Crystal record: Hf2RuPt (Pmmm)

Hf2RuPt was derived from V2RuPt (Cmmm) by replacing V by Hf.

How was it computed?
The geometry is from r2SCAN (VASP, 500 eV cutoff) under symmetry constraints. Values from PBEsol (VASP) and the machine-learned potential SevenNet-0 follow a separate relaxation.

Computing times, on virtual CPUs of a shared Intel Xeon server
Method | k-points | One run
r2SCAN (VASP) | 7×7×9 | not given
r2SCAN (GPAW) | 7×7×9 | 4.9 min on 8 CPUs
PBEsol (VASP) | 7×7×9 | not given
OFR2 (VASP) | 7×7×9 | not given
SevenNet-0 | n/a | under 1 s on 1 CPU
One run is the wall time to compute the 8-atom cell from scratch, at fixed geometry with those k-points, plus any analysis of its bands, orbitals and charges, which differs between methods.

The cell's proportions changed by 33% as it relaxed. To within 0.02 Å, the relaxed crystal has the higher symmetry P4/mmm. A machine-learned potential finds that this structure, once disturbed, distorts and gains at least 5 meV per atom. In a test of crystals so near a higher symmetry, about one in twenty had stopped over 1 meV per atom short of its minimum. The density of states is a broadened average over interpolated bands, and can be 20% or more from the value at the Fermi level itself.

Where are the atoms?
The crystal is orthorhombic (Pmmm). Its 8-atom cell in POSCAR format:
Hf2RuPt
1.0
3.247 -4.6379 0
3.247 4.6379 0
0 0 4.6359
Hf Ru Pt
4 2 2
Direct
0 0 0
0.5 0.5 0
0.75 0.25 0.5
0.25 0.75 0.5
0.25 0.25 0.5
0.75 0.75 0.5
0 0.5 0
0.5 0 0

What does the calculation predict?
Property | r2SCAN | PBEsol | SevenNet-0
Formation energy (eV/atom) | −0.903 | −0.820 | −0.885
Volume per atom (Å³) | 17.45 | 17.11 | 17.60
Bulk modulus (GPa) | n/a | n/a | 193
Density of states within 0.4 eV of E_F (states/eV per atom) | 0.71 | 0.75 | n/a

It has no band gap in r2SCAN, and the states at the Fermi level are mainly Hf d, Ru d and Pt d.

What is known of its stability?
At 0 K, SevenNet-0 finds it unstable, with imaginary vibration at the zone centre (down to 67i cm⁻¹).